UMo2O6 (C2/m)

This crystal was derived from UTi2O6 (C2/m) by replacing Ti by V, then replacing V by Mo.

How was it computed?
PBEsol: plane-wave DFT (VASP), gave the structure

Computing times, on virtual CPUs of a shared Intel Xeon server
Method | k-points | One run
PBEsol (VASP) | 9×9×5 | 4.4 min on 16 CPUs
r2SCAN (VASP) | 9×9×5 | 41 min on 12 CPUs
HSE06 (VASP) | 5×5×3 | 2.2 h on 16 CPUs
One run is the wall time to compute the 9-atom cell from scratch, at fixed geometry with those k-points, plus any analysis of its bands, orbitals and charges, which differs between methods.

A machine-learned potential finds that this structure, once disturbed, distorts and gains at least 10 meV per atom. PBEsol often misses the gap of magnetic compounds like this one. In compounds of U, Np and Pu the orbital moment opposes the spin and is usually the larger, so a spin moment doesn't compare with a measured moment. A false metallic state tends to favour parallel spins. Real UO2, for one, is an antiferromagnet, and NpO2 and PuO2 have no ordered moment. Spin-orbit coupling is left out of the properties listed below, though it is strong in a 5f shell. PBEsol: Without a Hubbard U, the 5f levels lie too near the Fermi level, and PBEsol's volumes for magnetic 5f compounds are typically 4 to 5% below the measured ones. The spins were started parallel, and another order may lie lower.

Where are the atoms?
The crystal is monoclinic (C2/m). Its primitive cell in extended XYZ format, in Å:
9
Lattice="4.8769 -1.8515 -0.213 4.8769 1.8515 -0.213 -3.5898 0 6.4658" pbc="T T T"
O -2.266 0 4.75
O 8.43 0 1.29
O 1.353 0 2.7
O 4.811 0 3.34
O 0.288 0 5.493
O 5.876 0 0.547
Mo -0.648 0 3.66
Mo 6.812 0 2.379
U 0 0 0

What does the calculation predict?
Formation energy (eV/atom): PBEsol gives −2.364
Spin moment per atom (μB): PBEsol gives 0.20
Volume per atom (Å³): PBEsol gives 12.66

The machine-learned potential PET-OMat-S has no result, as it relaxes the crystal to another structure.